Relaxed structures: Ag2Te

In Ag2Te, every Te atom was replaced by S or Se. Each began in the structure of Ag2Te, and the atoms and the lattice relaxed within its symmetry.

Ag2Te (P21/c), relaxed in PBEsol (SIESTA):
{"group": "P2_1/c", "cell": {"a": 7.968, "b": 4.412, "c": 9.125, "beta": 124.16}, "sites": [["Ag", "4e", 0.0282, 0.1354, 0.6532], ["Ag", "4e", 0.3244, 0.6469, 0.8395], ["Te", "4e", 0.2796, 0.1452, 0.0371]]}

Ag2Se (P21/c), relaxed in r2SCAN (VASP):
{"group": "P2_1/c", "cell": {"a": 7.382, "b": 4.851, "c": 7.626, "beta": 110.54}, "sites": [["Ag", "4e", 0.0689, 0.5935, 0.3524], ["Ag", "4e", 0.2536, 0.0895, 0.5729], ["Se", "4e", 0.3014, 0.5709, 0.75]]}

Ag2Se (P21/c), relaxed in PBE (VASP):
{"group": "P2_1/c", "cell": {"a": 7.464, "b": 4.873, "c": 7.695, "beta": 110.98}, "sites": [["Ag", "4e", 0.0696, 0.5932, 0.3545], ["Ag", "4e", 0.2516, 0.0874, 0.5749], ["Se", "4e", 0.3022, 0.5696, 0.7535]]}

Ag2Se (P21/c), relaxed in PBEsol (SIESTA):
{"group": "P2_1/c", "cell": {"a": 7.092, "b": 4.907, "c": 7.557, "beta": 113.53}, "sites": [["Ag", "4e", 0.0792, 0.5846, 0.3522], ["Ag", "4e", 0.23, 0.0847, 0.5644], ["Se", "4e", 0.3202, 0.573, 0.7527]]}

Ag2Se (P21/c), held on the lattice of Ag2Te, relaxed in r2SCAN (VASP) (doubtful):
{"group": "P2_1/c", "cell": {"a": 7.995, "b": 4.499, "c": 9.052, "beta": 121.86}, "sites": [["Ag", "4e", 0.054, 0.1186, 0.6873], ["Ag", "4e", 0.3803, 0.7473, 0.9717], ["Se", "4e", 0.2536, 0.2492, 0.5259]]}

Ag2Se (P21/c), held on the lattice of Ag2Te, relaxed in PBE (VASP):
{"group": "P2_1/c", "cell": {"a": 8.016, "b": 4.53, "c": 9.125, "beta": 121.88}, "sites": [["Ag", "4e", 0.0554, 0.1206, 0.6878], ["Ag", "4e", 0.3819, 0.7483, 0.9763], ["Se", "4e", 0.2522, 0.2468, 0.5241]]}
